Relaxed structures: LaSnPb2

In LaSnPb2, every Pb atom was replaced by Pd, In or Pt. Each began in the structure of LaSnPb2, and the atoms and the lattice relaxed within its symmetry.

LaSnPd2 (P4/mmm), unstable to distortion according to a learned potential, relaxed in r2SCAN (VASP):
{"group": "P4/mmm", "cell": {"a": 4.818, "c": 3.694}, "sites": [["La", "1a", 0, 0, 0], ["Pd", "2e", 0, 0.5, 0.5], ["Sn", "1c", 0.5, 0.5, 0]]}

LaIn2Sn (P4/mmm), relaxed in PBE (VASP):
{"group": "P4/mmm", "cell": {"a": 4.709, "c": 4.991}, "sites": [["In", "2e", 0, 0.5, 0.5], ["La", "1a", 0, 0, 0], ["Sn", "1c", 0.5, 0.5, 0]]}

LaSnPt2 (P4/mmm), unstable to distortion according to a learned potential, relaxed in PBEsol (GPAW):
{"group": "P4/mmm", "cell": {"a": 4.799, "c": 3.624}, "sites": [["La", "1a", 0, 0, 0], ["Pt", "2e", 0, 0.5, 0.5], ["Sn", "1c", 0.5, 0.5, 0]]}

LaSnPt2 (P4/mmm), unstable to distortion according to a learned potential, relaxed in r2SCAN (VASP):
{"group": "P4/mmm", "cell": {"a": 4.832, "c": 3.676}, "sites": [["La", "1a", 0, 0, 0], ["Pt", "2e", 0, 0.5, 0.5], ["Sn", "1c", 0.5, 0.5, 0]]}

LaIn2Sn (P4/mmm), held on the lattice of LaSnPb2, relaxed in PBE (VASP):
{"group": "P4/mmm", "cell": {"a": 4.922, "c": 4.938}, "sites": [["In", "2e", 0, 0.5, 0.5], ["La", "1a", 0, 0, 0], ["Sn", "1c", 0.5, 0.5, 0]]}

LaIn2Sn (P4/mmm), held on the lattice of LaSnPb2, relaxed in r2SCAN (VASP):
{"group": "P4/mmm", "cell": {"a": 4.898, "c": 4.897}, "sites": [["In", "2e", 0, 0.5, 0.5], ["La", "1a", 0, 0, 0], ["Sn", "1c", 0.5, 0.5, 0]]}
